Relaxed structures: CdHg2Te3

Films of CdHg2Te3 with (100) faces were cut to different thicknesses. Each has the bulk's composition, and bare surfaces. Indices refer to the conventional cell of the ordered crystal (I-4m2). On the cubic axes of the simpler crystal in which Cd and Hg aren't told apart, (100) is of the type {110}. The in-plane lattice was held at the bulk's, and all atoms relaxed.

The (100) surface of CdHg2Te3 (I-4m2), 4.6 Å film, relaxed in r2SCAN:
12
Lattice="4.6585 0 0 0 19.6 0 0 0 15.3082" pbc="T T F"
Te 0 1.41 6.199
Te 0 14.438 6.224
Te 0 7.94 6.291
Cd 2.329 0.256 7.238
Hg 2.329 6.772 7.328
Hg 2.329 13.284 7.286
Hg 0 3.484 8.022
Hg 0 16.572 7.981
Cd 0 10.056 8.07
Te 2.329 17.74 9.017
Te 2.329 4.638 9.084
Te 2.329 11.21 9.109

The (100) surface of CdHg2Te3 (I-4m2), 4.6 Å film, relaxed in PBEsol:
12
Lattice="4.6166 0 0 0 19.3767 0 0 0 15.3082" pbc="T T F"
Te 0 1.397 6.202
Te 0 14.275 6.227
Te 0 7.852 6.296
Cd 2.308 0.25 7.234
Hg 2.308 6.695 7.326
Hg 2.308 13.129 7.278
Hg 0 3.44 8.03
Hg 0 16.383 7.982
Cd 0 9.939 8.074
Te 2.308 17.54 9.012
Te 2.308 4.587 9.082
Te 2.308 11.086 9.106

The (100) surface of CdHg2Te3 (I-4m2), 6.9 Å film, relaxed in r2SCAN:
18
Lattice="4.6585 0 0 0 19.6 0 0 0 17.6164" pbc="T T F"
Te 0 1.619 6.274
Te 0 8.159 6.32
Te 0 14.715 6.294
Cd 2.329 0.267 6.976
Hg 2.329 6.81 7.037
Hg 2.329 13.365 7.003
Hg 0 2.886 8.808
Te 2.329 4.641 8.808
Cd 0 9.518 8.808
Te 2.329 11.222 8.808
Hg 0 16.004 8.808
Te 2.329 17.757 8.808
Cd 2.329 0.267 10.64
Hg 2.329 6.81 10.579
Hg 2.329 13.365 10.613
Te 0 1.619 11.343
Te 0 8.159 11.297
Te 0 14.715 11.323

The (100) surface of CdHg2Te3 (I-4m2), 6.9 Å film, relaxed in PBEsol:
18
Lattice="4.6166 0 0 0 19.3767 0 0 0 17.6164" pbc="T T F"
Te 0 1.607 6.296
Te 0 8.073 6.335
Te 0 14.547 6.315
Cd 2.308 0.266 7.002
Hg 2.308 13.205 7.022
Hg 2.308 6.735 7.054
Hg 0 2.866 8.808
Te 2.308 4.582 8.808
Cd 0 9.403 8.808
Te 2.308 11.078 8.808
Hg 0 15.83 8.808
Te 2.308 17.542 8.808
Cd 2.308 0.266 10.614
Hg 2.308 6.735 10.562
Hg 2.308 13.205 10.594
Te 0 1.607 11.321
Te 0 8.073 11.282
Te 0 14.547 11.301

The (100) surface of CdHg2Te3 (I-4m2), 9.2 Å film, relaxed in r2SCAN:
24
Lattice="4.6585 0 0 0 19.6 0 0 0 19.9246" pbc="T T F"
Te 0 1.539 6.194
Te 0 8.133 6.227
Te 0 14.599 6.242
Cd 2.329 0.321 7.14
Hg 2.329 6.884 7.129
Hg 2.329 13.345 7.169
Hg 0 3.206 8.428
Hg 0 16.22 8.502
Cd 0 9.692 8.553
Te 2.329 4.767 8.935
Te 2.329 11.274 9.006
Te 2.329 17.818 8.96
Te 0 1.474 10.919
Te 0 8.018 10.965
Te 0 14.567 10.99
Hg 2.329 6.42 11.423
Cd 2.329 19.492 11.372
Hg 2.329 13.006 11.497
Hg 0 3.545 12.756
Cd 0 10.121 12.785
Hg 0 16.684 12.796
Te 2.329 4.799 13.682
Te 2.329 11.339 13.73
Te 2.329 17.933 13.698

The (100) surface of CdHg2Te3 (I-4m2), 9.2 Å film, relaxed in PBEsol:
24
Lattice="4.6166 0 0 0 19.3767 0 0 0 19.9246" pbc="T T F"
Te 0 1.546 6.231
Te 0 8.059 6.261
Te 0 14.454 6.276
Hg 2.308 6.812 7.144
Cd 2.308 0.322 7.152
Hg 2.308 13.203 7.172
Hg 0 3.13 8.507
Cd 0 9.564 8.597
Hg 0 16.012 8.567
Te 2.308 4.711 8.935
Te 2.308 11.145 9
Te 2.308 17.614 8.958
Te 0 1.457 10.924
Te 0 7.925 10.967
Te 0 14.399 10.989
Cd 2.308 19.252 11.327
Hg 2.308 6.323 11.357
Hg 2.308 12.819 11.417
Hg 0 3.515 12.753
Cd 0 10.011 12.772
Hg 0 16.5 12.78
Te 2.308 4.766 13.649
Te 2.308 11.234 13.694
Te 2.308 17.747 13.664
